Monoclinic In2Al4N3Sb3 from first principles

This crystal was modelled from Ga2Al4N3As3 (Cm; itself made from AlN by substitution) by replacing Ga by In, then replacing As by Sb.

We optimised the atoms and lattice with plane-wave r2SCAN in VASP, keeping the symmetry. For comparison we relaxed it with PBEsol (VASP).

Computing times, on virtual CPUs of a shared AMD EPYC server
Method | k-points | One run
r2SCAN (VASP) | 9×9×4 | not given
r2SCAN (GPAW) | 9×9×4 | 63 min on 8 CPUs
PBEsol (VASP) | 9×9×4 | not given
HSE06 (VASP) | 5×5×2 | not given
One run is the wall time to compute the 12-atom cell from scratch, at fixed geometry with those k-points, plus any analysis of its bands, orbitals and charges, which differs between methods.

An atom moved by 0.9 Å as the cell relaxed, so its bonds may not be those that it was built with. The cell's proportions changed by 30% as it relaxed. The density of states is a broadened average over interpolated bands, and can be 20% or more from the value at the Fermi level itself.

The crystal is monoclinic (Cm). Its primitive cell in POSCAR format:
In2Al4N3Sb3
1.0
0 -3.3273 0
-8.2859 1.6636 -0.2539
2.4007 0 -9.1351
N Al In Sb
3 4 2 3
Direct
0.9772 0.9545 0.7612
0.606 0.2119 0.7187
0.595 0.1899 0.0103
0.3459 0.6918 0.2806
0.0605 0.121 0.6457
0.5156 0.0311 0.8347
0.6772 0.3545 0.9021
0.8372 0.6743 0.6908
0.1041 0.2082 0.1599
0.2259 0.4518 0.4205
0.9834 0.9668 0.3514
0.3121 0.6242 0.984

Formation energy (eV/atom): r2SCAN gives −0.445, PBEsol gives −0.355
Volume per atom (Å³): r2SCAN gives 21.16, PBEsol gives 20.43
Density of states within 0.4 eV of E_F (states/eV per atom): r2SCAN gives 0.13, PBEsol gives 0.15

It has no band gap in r2SCAN. With 12×12×5 k-points in place of 9×9×4, r2SCAN gives a density of states within 0.4 eV of E_F of 0.10 states/eV per atom. The machine-learned potential MACE-MPA-0 has no result, as it relaxes the crystal to another structure.